Monoclinic Ca2HfZrSb3P from first principles

This crystal was derived from Ca2HfZrSb4 (P2/m) by replacing 25% of the Sb by P in an ordered pattern.

How was it computed?
We optimised the atoms and lattice with plane-wave r2SCAN in our DFT code, keeping the symmetry. For comparison we relaxed it with the hybrid HSE06 (our DFT code) and PBEsol (our DFT code).

Computing times, on virtual CPUs of a shared AMD EPYC server
Method | k-points | One run
r2SCAN (our DFT code) | 6×9×5 | 2.6 min on 1 CPU
PBEsol (our DFT code) | 6×9×5 | 96 s on 1 CPU
LAK (VASP) | 6×9×5 | not given
HSE06 (our DFT code) | 5×7×4 | 83 s on 4 CPUs
One run is the wall time to compute the 8-atom cell from scratch, at fixed geometry with those k-points, plus any analysis of its bands, orbitals and charges, which differs between methods.

The formation energy's elemental references include orthorhombic P. HSE06 tends to make a metal's bands too wide and its moments too large, so a GGA is often nearer to measurement. The density of states is a broadened average over interpolated bands, and can be 20% or more from the value at the Fermi level itself.

Where are the atoms?
The crystal is monoclinic, Pm (No. 6), with a = 7.170 Å, b = 4.094 Å, c = 7.544 Å, β = 108.1°. Its sites are Ca 1a (0.007, 0, 0.993), 1b (0.485, 1/2, 0.982); Zr 1a (0.487, 0, 0.514); P 1a (0.234, 0, 0.712); Sb 1a (0.760, 0, 0.279), 1b (0.258, 1/2, 0.270), 1b (0.748, 1/2, 0.731); Hf 1b (0.022, 1/2, 0.519).

What is known of its stability?
At 0 K, r2SCAN finds no imaginary vibration at the zone centre. Its r2SCAN energy of mixing from Ca2HfZrSb4 and Ca2HfZrP4 in the P2/m structure is +37 meV/atom.

What does the calculation predict?
Property | Method and value
Formation energy (eV/atom) | r2SCAN gives −1.045, HSE06 gives −1.001, PBEsol gives −0.894
Volume per atom (Å³) | r2SCAN gives 26.30, HSE06 gives 26.18, PBEsol gives 25.24
Bulk modulus (GPa) | PBEsol gives 65
Density of states within 0.4 eV of E_F (states/eV per atom) | r2SCAN gives 0.22, HSE06 gives 0.16, PBEsol gives 0.29
Shear modulus (GPa) | PBEsol gives 35
Debye temperature from elasticity (K) | PBEsol gives 269

It has no band gap in r2SCAN, and the states at the Fermi level are mainly Sb p, Zr d and Hf d. It has none in HSE06 either.